Magnetic moments of VCrIrB2 (Cmcm)

The starting structure is that of Cr2IrB2 (Cmcm), with the Cr on one of its sites replaced by V.

Method
VASP relaxed the atoms and the lattice in PBE, with PBE PAW potentials (B, V_pv, Cr_pv, Ir), a 520 eV cutoff, Gaussian smearing of 0.1 eV and 9×9×2 k-points along the computed cell's own vectors. The spins are collinear and spin–orbit coupling is left out, so no moment has an orbital part. An atom's moment is the part within a sphere round it, so the atoms' moments needn't add up to the cell's. In a test, such moments on V to Ni lay typically 0.2 to 0.4 μB from measured ordered moments. In a test, a search of spin orders like the one below ended with antiparallel spins for three in four known antiferromagnets, and with parallel ones for seven in eight ferromagnets.

Computing times, on virtual CPUs of a shared server
Method | k-points | Work | Runs | Total CPU time
PBE (VASP) | 9×9×2 | 1 cell of 20 atoms, relaxed | 4 | 3.6 h
A total includes any relaxation, mostly from another method's geometry, and further runs for band edges, spin states, other properties or references, whose cells and meshes can differ.

The PBE formation energy is against the pure elements, each relaxed by the same method, and has no fitted corrections. In a test on known compounds, such values lay typically 0.05 eV per atom from measured enthalpies, and over 0.18 in one case of ten. It doesn't show whether the crystal is stable against other compounds.

Structure
The crystal is orthorhombic, Cmcm (No. 63), with a = 2.944 Å, b = 10.108 Å, c = 13.479 Å. These and the sites are of the conventional cell, and the computed one has 20 atoms.

Element | Site | Position | Spin moment in PBE (μB)
B | 8f | 0, 0.2017, 0.1308 | 0.00
B | 8f | 0, 0.3633, 0.1829 | −0.02
V | 8f | 0, 0.1681, 0.5570 | 0.02
Cr | 4c | 0, 0.0013, 3/4 | 1.46
Cr | 4c | 0, 0.7288, 1/4 | −0.04
Ir | 8f | 0, 0.5565, 0.0903 | 0.05

Results
Net spin moment of the 20-atom cell: PBE gives 3.11 μB
Formation energy: PBE gives −0.541 eV/atom
Volume: PBE gives 10.03 Å³ per atom

In PBE the state given has parallel spins, and no gap or one of under 0.1 eV. Its spins started with sizes of 2.5 μB on V and 3 μB on Cr. The crystal was first relaxed from a start with parallel spins, and one other pattern of signs was then tried at that geometry. The first state is the one given. The other had antiparallel spins that cancel, and lay within 1 meV per atom of Cr of it, above or below. So small a difference leaves the true order open. The relaxation kept the symmetry of the atoms and their starting spins. Any distortions of under 0.02 Å were then averaged out.